Relaxed structures: AgTlS

One point defect at a time was put into AgTlS: Tl interstitial; Cu interstitial. The perfect cell has 24 atoms. Its lattice was held, and the atoms relaxed.

A neutral Tl interstitial in AgTlS (Pnma), 24-atom cell, relaxed in r2SCAN:
25
Lattice="0 4.4015 7.1779 0 -4.4015 7.1779 9.2377 0 0" pbc="T T T"
Tl 4.023 1.208 2.299
Ag 6.759 0.584 2.774
S 1.612 -1.095 2.911
Ag 1.589 1.231 4.255
S 8.199 1.174 4.684
Tl 4.863 -0.924 4.998
Tl 0.086 -1.35 5.654
S 2.936 1.306 6.394
S 3.205 -3.225 6.479
Ag 6.911 1.11 6.783
Ag 6.559 -3.041 7.1
Ag 3.1 -0.911 7.672
Ag 2.559 3.45 7.683
S 5.79 -0.799 7.843
S 6.865 3.412 7.94
Tl 0.662 0.93 8.117
Tl 0.526 -3.099 8.513
Tl 4.753 1.611 9.253
Tl 7.797 -0.825 9.878
Ag 8.344 2.651 9.965
S 2.131 -0.973 10.069
Ag 2.32 1.194 11.321
S 7.081 1.317 11.704
Tl 4.876 -1.002 12.339
Tl 9.178 -0.634 12.956

A neutral Tl interstitial in AgTlS (Pnma), 24-atom cell, relaxed in PBEsol:
25
Lattice="0 4.3389 7.1454 0 -4.3389 7.1454 8.8836 0 0" pbc="T T T"
Tl 3.826 1.211 2.393
Ag 6.567 0.584 2.582
S 1.612 -1.06 2.915
Ag 1.419 1.266 4.213
S 7.734 1.239 4.615
Tl 4.727 -0.839 4.986
Tl 0.114 -1.279 5.643
S 2.82 1.245 6.287
S 3.214 -3.206 6.513
Ag 6.662 0.95 6.764
Ag 6 -3.087 6.977
Ag 2.517 3.341 7.642
Ag 2.908 -0.891 7.682
S 6.667 3.309 7.836
S 5.515 -0.828 7.911
Tl 0.59 0.992 8.046
Tl 0.458 -3.097 8.426
Tl 4.609 1.606 9.286
Tl 7.575 -0.781 9.838
Ag 8.033 2.6 9.954
S 2.019 -0.877 10.076
Ag 2.316 1.233 11.367
S 6.837 1.287 11.681
Tl 4.749 -1.086 12.216
Tl 0.035 -0.579 12.876

A neutral Cu interstitial in AgTlS (Pnma), 24-atom cell, relaxed in r2SCAN:
{"group": "P-1", "cell": {"a": 8.42, "b": 8.42, "c": 9.238, "alpha": 90.0, "beta": 90.0, "gamma": 116.97}, "sites": [["Ag", "2i", 0.0847, 0.1588, 0.7224], ["Ag", "2i", 0.0869, 0.6565, 0.7783], ["Ag", "2i", 0.399, 0.8094, 0.2486], ["Ag", "2i", 0.4119, 0.3333, 0.2663], ["Cu", "1d", 0.5, 0, 0], ["S", "2i", 0.0771, 0.6744, 0.1829], ["S", "2i", 0.0798, 0.1756, 0.3066], ["S", "2i", 0.4145, 0.3374, 0.6869], ["S", "2i", 0.4221, 0.8427, 0.8003], ["Tl", "2i", 0.1971, 0.0274, 0.9965], ["Tl", "2i", 0.2291, 0.509, 0.5038], ["Tl", "2i", 0.2629, 0.9871, 0.4989], ["Tl", "2i", 0.2676, 0.4901, 0.0012]]}

A neutral Cu interstitial in AgTlS (Pnma), 24-atom cell, relaxed in PBEsol:
{"group": "P-1", "cell": {"a": 8.36, "b": 8.36, "c": 8.884, "alpha": 90.0, "beta": 90.0, "gamma": 117.47}, "sites": [["Ag", "2i", 0.0797, 0.6703, 0.8391], ["Ag", "2i", 0.0908, 0.1604, 0.727], ["Ag", "2i", 0.3859, 0.7975, 0.2518], ["Ag", "2i", 0.4237, 0.3312, 0.3166], ["Cu", "1d", 0.5, 0, 0], ["S", "2i", 0.0701, 0.6777, 0.1619], ["S", "2i", 0.0831, 0.1813, 0.2935], ["S", "2i", 0.4179, 0.3272, 0.657], ["S", "2i", 0.4197, 0.8439, 0.7905], ["Tl", "2i", 0.1992, 0.4992, 0.5135], ["Tl", "2i", 0.2122, 0.0611, 0.0131], ["Tl", "2i", 0.2486, 0.9573, 0.5052], ["Tl", "2i", 0.3024, 0.507, 0.0061]]}
